Crystal record: LuSc2InN (P4/mmm)

This crystal was modelled from YSc2InN (P4/mmm) by replacing Y by Lu.

Method
r2SCAN: meta-GGA DFT, gave the structure
PBEsol: plane-wave DFT, relaxed for itself

Computing times, on virtual CPUs of a shared AMD EPYC server
Method | k-points | One run
r2SCAN | 9×9×8 | 37 s on 1 CPU
PBEsol | 9×9×8 | 25 s on 1 CPU
r2SCAN+D3(BJ)-ATM | 9×9×8 | 24 s on 1 CPU
HSE06 | 7×7×7 | 36 s on 4 CPUs
One run is the wall time to compute the 5-atom cell from scratch, at fixed geometry with those k-points, plus any analysis of its bands, orbitals and charges, which differs between methods.

The plasma energy is the unscreened one, from the bands' slopes on the Fermi surface, which was sampled on a fine grid of its own, and not on the k-mesh. It is not the plasmon's energy, which is shifted by transitions between bands. Among metals that have been measured, Drude fits to optical data mostly come within 10% of such values for simple and noble metals. They are up to about 40% lower for transition metals and their compounds, and lower still for strongly correlated ones. The mean over directions is a root mean square. The resistivity is only the part that phonons cause in a perfect, ordered crystal, by the Boltzmann equation with harmonic phonons and no thermal expansion. In tests, half of 74 compounds measured 1.1 to 2 times r2SCAN's value, or 1.2 to 2.1 times PBEsol's, in part from their defects. A quarter measured more, carbides often several times as much, and a few about a third less than was computed. The mean over directions is the inverse of the mean conductivity, and is near a polycrystal's value.

Structure
The crystal is tetragonal (P4/mmm). Its primitive cell in POSCAR format:
LuSc2InN
1.0
4.4778 0 0
0 4.4778 0
0 0 4.6238
N Sc Lu In
1 2 1 1
Direct
0 0 0.5
0 0.5 0.5
0.5 0 0.5
0 0 0
0.5 0.5 0

Properties
Property | Method and value
Formation energy (eV/atom) | r2SCAN gives −1.241, PBEsol gives −1.174
Volume per atom (Å³) | r2SCAN gives 18.54, PBEsol gives 18.07
Resistivity from phonons at 300 K (mean over directions), in μΩ cm | r2SCAN gives 22.8, PBEsol gives 20.6
Drude plasma energy (mean over directions), in eV | r2SCAN gives 3.04, PBEsol gives 3.06

It has no band gap in r2SCAN, and the states at the Fermi level are mainly Sc d and Lu d. It has none in HSE06 either.

Stability
At 0 K, r2SCAN finds no imaginary vibration in a supercell of 135 atoms.